Relaxed structures: C10H7Sb3

In C10H7Sb3, every Sb atom was replaced by P or Bi. Each began in the structure of C10H7Sb3, and the atoms and the lattice relaxed within its symmetry.

C10H7P3 (P-1), relaxed in rVV10 (our DFT code):
{"group": "P-1", "cell": {"a": 7.067, "b": 7.167, "c": 10.63, "alpha": 82.31, "beta": 74.5, "gamma": 71.3}, "sites": [["C", "2i", 0.0487, 0.6978, 0.6894], ["C", "2i", 0.0506, 0.8222, 0.1982], ["C", "2i", 0.0669, 0.7568, 0.427], ["C", "2i", 0.1509, 0.215, 0.5357], ["C", "2i", 0.1632, 0.7751, 0.2924], ["C", "2i", 0.1643, 0.1489, 0.7651], ["C", "2i", 0.1686, 0.2643, 0.2964], ["C", "2i", 0.2579, 0.2282, 0.4033], ["C", "2i", 0.2623, 0.1692, 0.6354], ["C", "2i", 0.2985, 0.2621, 0.1688], ["H", "2i", 0.1174, 0.4723, 0.8814], ["H", "2i", 0.1257, 0.8374, 0.0952], ["H", "2i", 0.2519, 0.1103, 0.8401], ["H", "2i", 0.3292, 0.7522, 0.2635], ["H", "2i", 0.3564, 0.5872, 0.7765], ["H", "2i", 0.4229, 0.2067, 0.3834], ["H", "2i", 0.4271, 0.1509, 0.6063], ["P", "2i", 0.1428, 0.663, 0.8393], ["P", "2i", 0.2247, 0.6971, 0.541], ["P", "2i", 0.4413, 0.2536, 0.0275]]}

C10H7P3 (P-1), relaxed in r2SCAN+D3(BJ) (our DFT code):
{"group": "P-1", "cell": {"a": 7.089, "b": 7.155, "c": 10.632, "alpha": 82.99, "beta": 74.33, "gamma": 72.15}, "sites": [["C", "2i", 0.0409, 0.8283, 0.2052], ["C", "2i", 0.042, 0.6951, 0.6912], ["C", "2i", 0.0582, 0.7588, 0.4317], ["C", "2i", 0.1529, 0.7799, 0.2978], ["C", "2i", 0.1571, 0.2143, 0.5304], ["C", "2i", 0.1716, 0.1442, 0.7573], ["C", "2i", 0.1732, 0.2677, 0.2935], ["C", "2i", 0.2625, 0.23, 0.3987], ["C", "2i", 0.2679, 0.1672, 0.6285], ["C", "2i", 0.301, 0.2676, 0.1661], ["H", "2i", 0.1046, 0.4731, 0.881], ["H", "2i", 0.1149, 0.8461, 0.103], ["H", "2i", 0.2585, 0.1049, 0.8311], ["H", "2i", 0.3168, 0.7585, 0.2685], ["H", "2i", 0.3461, 0.5819, 0.7754], ["H", "2i", 0.4257, 0.2094, 0.3781], ["H", "2i", 0.4309, 0.15, 0.5986], ["P", "2i", 0.1364, 0.6592, 0.8384], ["P", "2i", 0.2145, 0.6972, 0.5433], ["P", "2i", 0.4409, 0.2623, 0.0254]]}

C10H7P3 (P-1), relaxed in r2SCAN+rVV10 (our DFT code):
{"group": "P-1", "cell": {"a": 7.088, "b": 7.106, "c": 10.652, "alpha": 82.98, "beta": 74.28, "gamma": 72.77}, "sites": [["C", "2i", 0.0367, 0.829, 0.2071], ["C", "2i", 0.0393, 0.6946, 0.6921], ["C", "2i", 0.0545, 0.7589, 0.4331], ["C", "2i", 0.1488, 0.7799, 0.2992], ["C", "2i", 0.1606, 0.2138, 0.5284], ["C", "2i", 0.1757, 0.2679, 0.292], ["C", "2i", 0.1758, 0.1429, 0.7549], ["C", "2i", 0.2656, 0.2297, 0.3967], ["C", "2i", 0.2718, 0.166, 0.626], ["C", "2i", 0.3029, 0.2681, 0.1645], ["H", "2i", 0.1014, 0.4715, 0.8818], ["H", "2i", 0.1105, 0.8467, 0.1047], ["H", "2i", 0.2629, 0.1029, 0.8283], ["H", "2i", 0.3128, 0.7578, 0.2695], ["H", "2i", 0.3433, 0.5826, 0.7754], ["H", "2i", 0.4288, 0.2089, 0.3755], ["H", "2i", 0.4348, 0.1486, 0.5956], ["P", "2i", 0.1341, 0.6591, 0.8388], ["P", "2i", 0.211, 0.6965, 0.544], ["P", "2i", 0.4425, 0.2632, 0.0237]]}

C10H7Bi3 (P-1), held on the lattice of C10H7Sb3, relaxed in HSE06+D3 (VASP):
{"group": "P-1", "cell": {"a": 7.866, "b": 8.319, "c": 10.839, "alpha": 107.04, "beta": 106.42, "gamma": 92.26}, "sites": [["Bi", "2i", 0.0024, 0.4593, 0.7866], ["Bi", "2i", 0.221, 0.8718, 0.5453], ["Bi", "2i", 0.4132, 0.355, 0.0676], ["C", "2i", 0.1317, 0.0489, 0.1953], ["C", "2i", 0.1918, 0.1668, 0.3216], ["C", "2i", 0.2474, 0.6805, 0.3781], ["C", "2i", 0.2513, 0.9512, 0.1423], ["C", "2i", 0.374, 0.1946, 0.4028], ["C", "2i", 0.4128, 0.5124, 0.2415], ["C", "2i", 0.4145, 0.6296, 0.3661], ["C", "2i", 0.4192, 0.3154, 0.5334], ["C", "2i", 0.4286, 0.9752, 0.2185], ["C", "2i", 0.4941, 0.0959, 0.3476], ["H", "2i", 0.0069, 0.6621, 0.1023], ["H", "2i", 0.0083, 0.9701, 0.8635], ["H", "2i", 0.0994, 0.2421, 0.363], ["H", "2i", 0.1289, 0.3066, 0.706], ["H", "2i", 0.2039, 0.8556, 0.0432], ["H", "2i", 0.3088, 0.3748, 0.5604], ["H", "2i", 0.4802, 0.1029, 0.8221]]}

C10H7Bi3 (P-1), held on the lattice of C10H7Sb3, relaxed in rVV10 (our DFT code):
{"group": "P-1", "cell": {"a": 7.691, "b": 7.951, "c": 10.662, "alpha": 105.79, "beta": 106.0, "gamma": 92.83}, "sites": [["Bi", "2i", 0.021, 0.4646, 0.7879], ["Bi", "2i", 0.2164, 0.8826, 0.5507], ["Bi", "2i", 0.4236, 0.3412, 0.0639], ["C", "2i", 0.1146, 0.0488, 0.192], ["C", "2i", 0.1797, 0.1713, 0.3195], ["C", "2i", 0.2345, 0.9441, 0.1373], ["C", "2i", 0.2416, 0.6795, 0.379], ["C", "2i", 0.3671, 0.1962, 0.4008], ["C", "2i", 0.4099, 0.5041, 0.2407], ["C", "2i", 0.4121, 0.6247, 0.3656], ["C", "2i", 0.4159, 0.3212, 0.5324], ["C", "2i", 0.4169, 0.9649, 0.2138], ["C", "2i", 0.4869, 0.0892, 0.3436], ["H", "2i", 0.0103, 0.3391, 0.9072], ["H", "2i", 0.0294, 0.9679, 0.8662], ["H", "2i", 0.0875, 0.2525, 0.3622], ["H", "2i", 0.1457, 0.2955, 0.7059], ["H", "2i", 0.184, 0.8457, 0.0372], ["H", "2i", 0.3042, 0.386, 0.5602], ["H", "2i", 0.4914, 0.119, 0.8274]]}

C10H7Bi3 (P-1), held on the lattice of C10H7Sb3, relaxed in r2SCAN+D3(BJ) (our DFT code):
{"group": "P-1", "cell": {"a": 7.741, "b": 8.011, "c": 10.565, "alpha": 105.13, "beta": 105.41, "gamma": 93.48}, "sites": [["Bi", "2i", 0.0132, 0.4624, 0.7898], ["Bi", "2i", 0.2162, 0.8747, 0.5433], ["Bi", "2i", 0.4209, 0.3456, 0.0629], ["C", "2i", 0.1293, 0.0531, 0.197], ["C", "2i", 0.1908, 0.1736, 0.3237], ["C", "2i", 0.2424, 0.6775, 0.3747], ["C", "2i", 0.2492, 0.9515, 0.144], ["C", "2i", 0.3746, 0.1997, 0.4055], ["C", "2i", 0.4104, 0.5059, 0.2376], ["C", "2i", 0.4112, 0.624, 0.3619], ["C", "2i", 0.4204, 0.3223, 0.5363], ["C", "2i", 0.4282, 0.9733, 0.2211], ["C", "2i", 0.4949, 0.096, 0.3501], ["H", "2i", 0.0033, 0.6622, 0.0934], ["H", "2i", 0.0119, 0.9643, 0.8618], ["H", "2i", 0.0988, 0.2525, 0.3652], ["H", "2i", 0.1362, 0.2993, 0.7101], ["H", "2i", 0.2014, 0.8546, 0.0447], ["H", "2i", 0.3095, 0.3849, 0.5632], ["H", "2i", 0.4802, 0.1081, 0.8189]]}

C10H7Bi3 (P-1), held on the lattice of C10H7Sb3, relaxed in r2SCAN+rVV10 (our DFT code):
{"group": "P-1", "cell": {"a": 7.756, "b": 7.961, "c": 10.514, "alpha": 104.8, "beta": 105.35, "gamma": 93.74}, "sites": [["Bi", "2i", 0.013, 0.4631, 0.79], ["Bi", "2i", 0.2163, 0.8757, 0.5441], ["Bi", "2i", 0.4194, 0.3461, 0.062], ["C", "2i", 0.1306, 0.0515, 0.1958], ["C", "2i", 0.192, 0.1721, 0.323], ["C", "2i", 0.2417, 0.6781, 0.375], ["C", "2i", 0.2504, 0.9504, 0.1425], ["C", "2i", 0.3756, 0.1985, 0.4049], ["C", "2i", 0.4089, 0.5068, 0.2373], ["C", "2i", 0.4101, 0.625, 0.362], ["C", "2i", 0.4215, 0.3212, 0.5362], ["C", "2i", 0.4291, 0.9725, 0.2198], ["C", "2i", 0.4955, 0.095, 0.3494], ["H", "2i", 0.0035, 0.6626, 0.0923], ["H", "2i", 0.0106, 0.9663, 0.8632], ["H", "2i", 0.1, 0.2507, 0.3648], ["H", "2i", 0.1364, 0.2994, 0.7105], ["H", "2i", 0.2028, 0.8535, 0.0426], ["H", "2i", 0.3107, 0.3836, 0.5634], ["H", "2i", 0.4792, 0.1086, 0.8203]]}
